Relaxed structures: MoCoNi2Si5

Films of MoCoNi2Si5 with (010) faces were cut to different thicknesses. Each has the bulk's composition, and bare surfaces. Indices refer to the conventional cell of the ordered crystal (Imm2). On the tetragonal axes of the simpler crystal in which Co and Ni aren't told apart, (010) is of the type {100}. The in-plane lattice was held at the bulk's, and all atoms relaxed.

The (010) surface of MoCoNi2Si5 (Imm2), 3.8 Å film, relaxed in r2SCAN:
18
Lattice="3.79 0 0 0 16.6573 0 0 0 14.8954" pbc="T T F"
Si 0 12.983 6.101
Si 0 9.214 6.208
Ni 1.895 14.186 6.151
Co 1.895 7.927 6.32
Mo 0 15.66 6.467
Si 0 6.58 6.605
Si 0 1.492 7.083
Si 0 4.108 7.172
Ni 0 11.137 7.39
Ni 1.895 2.808 7.505
Si 1.895 12.437 7.723
Si 1.895 9.821 7.812
Si 1.895 14.908 8.29
Mo 1.895 7.331 8.428
Co 0 16.256 8.576
Si 1.895 0.885 8.687
Ni 0 5.858 8.745
Si 1.895 4.654 8.794

The (010) surface of MoCoNi2Si5 (Imm2), 3.8 Å film, relaxed in PBEsol:
18
Lattice="3.7889 0 0 0 16.6102 0 0 0 14.8954" pbc="T T F"
Si 0 12.948 6.12
Ni 1.894 14.143 6.149
Si 0 9.192 6.209
Co 1.894 7.911 6.312
Mo 0 15.606 6.483
Si 0 6.568 6.606
Si 0 1.485 7.058
Si 0 4.096 7.141
Ni 0 11.103 7.412
Ni 1.894 2.798 7.484
Si 1.894 9.79 7.838
Si 1.894 12.401 7.754
Si 1.894 14.873 8.289
Mo 1.894 7.301 8.412
Co 0 16.216 8.584
Si 1.894 0.886 8.687
Ni 0 5.838 8.746
Si 1.894 4.643 8.776

The (010) surface of MoCoNi2Si5 (Imm2), 5.7 Å film, relaxed in r2SCAN:
27
Lattice="3.79 0 0 0 16.6573 0 0 0 16.7907" pbc="T T F"
Si 0 1.331 6.419
Mo 0 15.407 6.442
Si 0 4.183 6.457
Si 0 6.835 6.461
Co 1.895 8.324 6.549
Si 0 9.65 6.538
Ni 1.895 2.791 6.616
Si 0 12.608 6.599
Ni 1.895 13.905 6.642
Si 1.895 1.361 8.395
Si 1.895 4.205 8.395
Ni 0 5.491 8.395
Mo 1.895 6.964 8.395
Si 1.895 9.685 8.395
Ni 0 11.082 8.395
Si 1.895 12.415 8.395
Si 1.895 15.318 8.395
Co 0 16.614 8.395
Ni 1.895 13.905 10.148
Ni 1.895 2.791 10.174
Co 1.895 8.324 10.241
Si 0 12.608 10.191
Si 0 4.183 10.333
Si 0 6.835 10.33
Si 0 9.65 10.252
Mo 0 15.407 10.349
Si 0 1.331 10.372

The (010) surface of MoCoNi2Si5 (Imm2), 5.7 Å film, relaxed in PBEsol:
27
Lattice="3.7889 0 0 0 16.6102 0 0 0 16.7907" pbc="T T F"
Si 0 1.329 6.397
Si 0 4.153 6.449
Si 0 6.827 6.477
Si 0 9.608 6.541
Mo 0 15.375 6.459
Ni 1.894 2.779 6.607
Co 1.894 8.291 6.55
Si 0 12.595 6.604
Ni 1.894 13.874 6.643
Si 1.894 1.368 8.395
Si 1.894 4.187 8.395
Ni 0 5.459 8.395
Mo 1.894 6.929 8.395
Si 1.894 9.648 8.395
Ni 0 11.047 8.395
Si 1.894 12.38 8.395
Si 1.894 15.281 8.395
Co 0 16.584 8.395
Ni 1.894 13.874 10.147
Ni 1.894 2.779 10.184
Co 1.894 8.291 10.241
Si 0 9.608 10.25
Si 0 12.595 10.186
Si 0 4.153 10.341
Si 0 6.827 10.314
Mo 0 15.375 10.331
Si 0 1.329 10.393

The (010) surface of MoCoNi2Si5 (Imm2), 7.6 Å film, relaxed in r2SCAN:
36
Lattice="3.79 0 0 0 16.6573 0 0 0 18.6861" pbc="T T F"
Si 0 1.307 6.396
Si 0 4.262 6.443
Ni 1.895 2.836 6.507
Si 0 6.875 6.457
Co 1.895 8.383 6.54
Mo 0 15.292 6.463
Si 0 9.852 6.561
Si 0 12.429 6.6
Ni 1.895 13.794 6.651
Si 1.895 1.369 8.243
Si 1.895 4.217 8.299
Mo 1.895 7.015 8.344
Si 1.895 15.272 8.338
Si 1.895 9.705 8.428
Si 1.895 12.384 8.443
Co 0 16.635 8.377
Ni 0 5.537 8.454
Ni 0 11.08 8.6
Ni 1.895 2.751 10.087
Si 0 4.055 10.243
Ni 1.895 13.866 10.232
Si 0 1.376 10.258
Si 0 6.943 10.348
Co 1.895 8.307 10.309
Mo 0 15.344 10.342
Si 0 9.697 10.443
Si 0 12.546 10.387
Ni 0 5.466 12.035
Co 0 0.055 12.146
Si 1.895 1.523 12.126
Si 1.895 4.101 12.086
Mo 1.895 6.963 12.223
Ni 0 11.165 12.179
Si 1.895 12.591 12.243
Si 1.895 15.203 12.229
Si 1.895 9.635 12.291

The (010) surface of MoCoNi2Si5 (Imm2), 7.6 Å film, relaxed in PBEsol:
36
Lattice="3.7889 0 0 0 16.6102 0 0 0 18.6861" pbc="T T F"
Si 0 1.3 6.383
Si 0 4.231 6.444
Ni 1.894 2.821 6.516
Si 0 6.882 6.477
Co 1.894 8.357 6.542
Si 0 9.81 6.549
Mo 0 15.258 6.477
Si 0 12.412 6.59
Ni 1.894 13.762 6.646
Si 1.894 1.367 8.254
Si 1.894 4.209 8.307
Si 1.894 15.229 8.342
Mo 1.894 6.988 8.351
Si 1.894 9.669 8.425
Si 1.894 12.348 8.435
Co 0 16.591 8.375
Ni 0 5.518 8.457
Ni 0 11.047 8.585
Ni 1.894 2.742 10.101
Ni 1.894 13.823 10.229
Si 0 1.364 10.261
Si 0 4.043 10.251
Si 0 6.924 10.344
Co 1.894 8.286 10.311
Mo 0 15.293 10.335
Si 0 9.672 10.432
Si 0 12.514 10.379
Ni 0 5.457 12.04
Co 0 0.052 12.144
Si 1.894 1.504 12.137
Si 1.894 4.107 12.096
Mo 1.894 6.953 12.209
Ni 0 11.126 12.17
Si 1.894 12.536 12.242
Si 1.894 15.187 12.209
Si 1.894 9.605 12.303
